Relaxed structures: Ga2AlAsSb2

In Ga2AlAsSb2, every Ga atom was replaced by B or In. Each began in the structure of Ga2AlAsSb2, and the atoms and the lattice relaxed within its symmetry.

Ga2AlAsSb2 (P3m1), relaxed in PBE+D3(BJ) (GPAW):
{"group": "P3m1", "cell": {"a": 4.227, "c": 10.372}, "sites": [["Al", "1b", "1/3", "2/3", 0.32], ["As", "1a", 0, 0, 0.2518], ["Ga", "1a", 0, 0, 0.0123], ["Ga", "1c", "2/3", "1/3", 0.6674], ["Sb", "1b", "1/3", "2/3", 0.5765], ["Sb", "1c", "2/3", "1/3", 0.9219]]}

B2AlAsSb2 (P3m1), relaxed in PBE+D3(BJ) (GPAW):
{"group": "P3m1", "cell": {"a": 3.782, "c": 9.447}, "sites": [["Al", "1b", "1/3", "2/3", 0.3217], ["As", "1a", 0, 0, 0.2203], ["B", "1a", 0, 0, 0.9992], ["B", "1c", "2/3", "1/3", 0.6828], ["Sb", "1b", "1/3", "2/3", 0.6039], ["Sb", "1c", "2/3", "1/3", 0.9222]]}

In2AlAsSb2 (P3m1), relaxed in PBE+D3(BJ) (GPAW):
{"group": "P3m1", "cell": {"a": 4.407, "c": 10.876}, "sites": [["Al", "1b", "1/3", "2/3", 0.3201], ["As", "1a", 0, 0, 0.2632], ["In", "1a", 0, 0, 0.0195], ["In", "1c", "2/3", "1/3", 0.6631], ["Sb", "1b", "1/3", "2/3", 0.5641], ["Sb", "1c", "2/3", "1/3", 0.9201]]}

In2AlAsSb2 (P3m1), held on the lattice of Ga2AlAsSb2, relaxed in PBE+D3(BJ) (GPAW):
{"group": "P3m1", "cell": {"a": 4.229, "c": 10.362}, "sites": [["Al", "1b", "1/3", "2/3", 0.3147], ["As", "1a", 0, 0, 0.269], ["In", "1a", 0, 0, 0.0229], ["In", "1c", "2/3", "1/3", 0.6627], ["Sb", "1b", "1/3", "2/3", 0.5605], ["Sb", "1c", "2/3", "1/3", 0.9202]]}
